Relaxed structures: InN

The amount of Zr in InN was varied, by putting it in place of one In atom in cells of 54, 32 and 16 atoms. In each cell the atoms and the lattice relaxed.

InN (F-43m), relaxed in LDA (VASP):
{"group": "F-43m", "cell": {"a": 4.946}, "sites": [["In", "4a", 0, 0, 0], ["N", "4c", 0.25, 0.25, 0.25]]}

InN (F-43m), relaxed in r2SCAN+rVV10 (our DFT code):
{"group": "F-43m", "cell": {"a": 4.985}, "sites": [["In", "4a", 0, 0, 0], ["N", "4c", 0.25, 0.25, 0.25]]}

Zr substituting for In in InN (F-43m), 3.7% Zr, relaxed in r2SCAN (our DFT code):
{"group": "F-43m", "cell": {"a": 15.012}, "sites": [["In", "16e", 0.1664, 0.1664, 0.3336], ["In", "16e", 0.1667, 0.1667, 0.6667], ["In", "24f", 0, 0, 0.3338], ["In", "48h", 0.0006, 0.1674, 0.8326], ["N", "4d", 0.25, 0.25, 0.75], ["N", "16e", 0.0803, 0.0803, 0.0803], ["N", "16e", 0.0833, 0.0833, 0.4167], ["N", "24g", 0.0836, 0.25, 0.25], ["N", "48h", 0.0832, 0.0832, 0.75], ["Zr", "4a", 0, 0, 0]]}

Zr substituting for In in InN (F-43m), 3.7% Zr, relaxed in PBEsol (our DFT code):
{"group": "F-43m", "cell": {"a": 14.971}, "sites": [["In", "16e", 0.1664, 0.1664, 0.3336], ["In", "16e", 0.1667, 0.1667, 0.6667], ["In", "24f", 0, 0, 0.3338], ["In", "48h", 0.0006, 0.1673, 0.8327], ["N", "4d", 0.25, 0.25, 0.75], ["N", "16e", 0.0802, 0.0802, 0.0802], ["N", "16e", 0.0833, 0.0833, 0.4167], ["N", "24g", 0.0835, 0.25, 0.25], ["N", "48h", 0.0832, 0.0832, 0.75], ["Zr", "4a", 0, 0, 0]]}

Zr substituting for In in InN (F-43m), 3.7% Zr, relaxed in r2SCAN+rVV10 (our DFT code):
{"group": "F-43m", "cell": {"a": 14.969}, "sites": [["In", "16e", 0.1664, 0.1664, 0.3336], ["In", "16e", 0.1667, 0.1667, 0.6667], ["In", "24f", 0, 0, 0.3338], ["In", "48h", 0.0006, 0.1674, 0.8326], ["N", "4d", 0.25, 0.25, 0.75], ["N", "16e", 0.0804, 0.0804, 0.0804], ["N", "16e", 0.0833, 0.0833, 0.4167], ["N", "24g", 0.0836, 0.25, 0.25], ["N", "48h", 0.0832, 0.0832, 0.75], ["Zr", "4a", 0, 0, 0]]}

Zr substituting for In in InN (F-43m), 3.7% Zr, relaxed in mBEEF (VASP):
{"group": "F-43m", "cell": {"a": 15.034}, "sites": [["In", "16e", 0.1663, 0.1663, 0.3337], ["In", "16e", 0.1667, 0.1667, 0.6667], ["In", "24f", 0, 0, 0.3339], ["In", "48h", 0.0008, 0.1674, 0.8326], ["N", "4d", 0.25, 0.25, 0.75], ["N", "16e", 0.08, 0.08, 0.08], ["N", "16e", 0.0833, 0.0833, 0.4167], ["N", "24g", 0.0835, 0.25, 0.25], ["N", "48h", 0.0832, 0.0832, 0.75], ["Zr", "4a", 0, 0, 0]]}

Zr substituting for In in InN (F-43m), 3.7% Zr, relaxed in HSE06 (our DFT code):
{"group": "F-43m", "cell": {"a": 14.969}, "sites": [["In", "16e", 0.1664, 0.1664, 0.3336], ["In", "16e", 0.1667, 0.1667, 0.6667], ["In", "24f", 0, 0, 0.3337], ["In", "48h", 0.0007, 0.1673, 0.8327], ["N", "4d", 0.25, 0.25, 0.75], ["N", "16e", 0.0803, 0.0803, 0.0803], ["N", "16e", "1/12", "1/12", "5/12"], ["N", "24g", 0.0835, 0.25, 0.25], ["N", "48h", 0.0832, 0.0832, 0.7501], ["Zr", "4a", 0, 0, 0]]}

Zr substituting for In in InN (F-43m), 3.7% Zr, relaxed in LDA (CP2K):
{"group": "F-43m", "cell": {"a": 14.902}, "sites": [["In", "16e", 0.1664, 0.1664, 0.3336], ["In", "16e", 0.1667, 0.1667, 0.6667], ["In", "24f", 0, 0, 0.3338], ["In", "48h", 0.0006, 0.1673, 0.8327], ["N", "4d", 0.25, 0.25, 0.75], ["N", "16e", 0.0801, 0.0801, 0.0801], ["N", "16e", 0.0833, 0.0833, 0.4167], ["N", "24g", 0.0835, 0.25, 0.25], ["N", "48h", 0.0832, 0.0832, 0.75], ["Zr", "4a", 0, 0, 0]]}

Zr substituting for In in InN (F-43m), 6.25% Zr, relaxed in r2SCAN (our DFT code):
{"group": "I-43m", "cell": {"a": 10.014}, "sites": [["In", "6b", 0, 0, 0.5], ["In", "24g", 0.0006, 0.2508, 0.7492], ["N", "8c", 0.1203, 0.1203, 0.1203], ["N", "24g", 0.1252, 0.1252, 0.6252], ["Zr", "2a", 0, 0, 0]]}

Zr substituting for In in InN (F-43m), 6.25% Zr, relaxed in PBEsol (our DFT code):
{"group": "I-43m", "cell": {"a": 9.985}, "sites": [["In", "6b", 0, 0, 0.5], ["In", "24g", 0.0005, 0.2507, 0.7493], ["N", "8c", 0.1201, 0.1201, 0.1201], ["N", "24g", 0.1252, 0.1252, 0.6252], ["Zr", "2a", 0, 0, 0]]}

Zr substituting for In in InN (F-43m), 6.25% Zr, relaxed in r2SCAN+rVV10 (our DFT code):
{"group": "I-43m", "cell": {"a": 9.985}, "sites": [["In", "6b", 0, 0, 0.5], ["In", "24g", 0.0005, 0.2509, 0.7491], ["N", "8c", 0.1204, 0.1204, 0.1204], ["N", "24g", 0.1252, 0.1252, 0.6253], ["Zr", "2a", 0, 0, 0]]}

Zr substituting for In in InN (F-43m), 6.25% Zr, relaxed in mBEEF (VASP):
{"group": "I-43m", "cell": {"a": 10.036}, "sites": [["In", "6b", 0, 0, 0.5], ["In", "24g", 0.0004, 0.2506, 0.7494], ["N", "8c", 0.1197, 0.1197, 0.1197], ["N", "24g", 0.1253, 0.1253, 0.6253], ["Zr", "2a", 0, 0, 0]]}

Zr substituting for In in InN (F-43m), 6.25% Zr, relaxed in LDA (CP2K):
{"group": "I-43m", "cell": {"a": 9.938}, "sites": [["In", "6b", 0, 0, 0.5], ["In", "24g", 0.0005, 0.2507, 0.7493], ["N", "8c", 0.12, 0.12, 0.12], ["N", "24g", 0.1252, 0.1252, 0.6252], ["Zr", "2a", 0, 0, 0]]}

Zr substituting for In in InN (F-43m), 12.5% Zr, relaxed in r2SCAN (our DFT code):
{"group": "F-43m", "cell": {"a": 10.033}, "sites": [["In", "4b", 0, 0, 0.5], ["In", "24g", 0.0019, 0.25, 0.75], ["N", "16e", 0.1205, 0.1205, 0.1205], ["N", "16e", 0.1248, 0.1248, 0.6248], ["Zr", "4a", 0, 0, 0]]}

Zr substituting for In in InN (F-43m), 12.5% Zr, relaxed in PBEsol (our DFT code):
{"group": "F-43m", "cell": {"a": 10.001}, "sites": [["In", "4b", 0, 0, 0.5], ["In", "24g", 0.0018, 0.25, 0.75], ["N", "16e", 0.1204, 0.1204, 0.1204], ["N", "16e", 0.1248, 0.1248, 0.6248], ["Zr", "4a", 0, 0, 0]]}

Zr substituting for In in InN (F-43m), 12.5% Zr, relaxed in LDA (VASP):
{"group": "F-43m", "cell": {"a": 9.923}, "sites": [["In", "4b", 0, 0, 0.5], ["In", "24g", 0.0018, 0.25, 0.75], ["N", "16e", 0.1208, 0.1208, 0.1208], ["N", "16e", 0.1247, 0.1247, 0.6247], ["Zr", "4a", 0, 0, 0]]}

Zr substituting for In in InN (F-43m), 12.5% Zr, relaxed in r2SCAN+rVV10 (our DFT code):
{"group": "F-43m", "cell": {"a": 10.005}, "sites": [["In", "4b", 0, 0, 0.5], ["In", "24g", 0.0018, 0.25, 0.75], ["N", "16e", 0.1206, 0.1206, 0.1206], ["N", "16e", 0.1248, 0.1248, 0.6248], ["Zr", "4a", 0, 0, 0]]}

Zr substituting for In in InN (F-43m), 12.5% Zr, relaxed in mBEEF (VASP):
{"group": "F-43m", "cell": {"a": 10.047}, "sites": [["In", "4b", 0, 0, 0.5], ["In", "24g", 0.0022, 0.25, 0.75], ["N", "16e", 0.1201, 0.1201, 0.1201], ["N", "16e", 0.1247, 0.1247, 0.6247], ["Zr", "4a", 0, 0, 0]]}
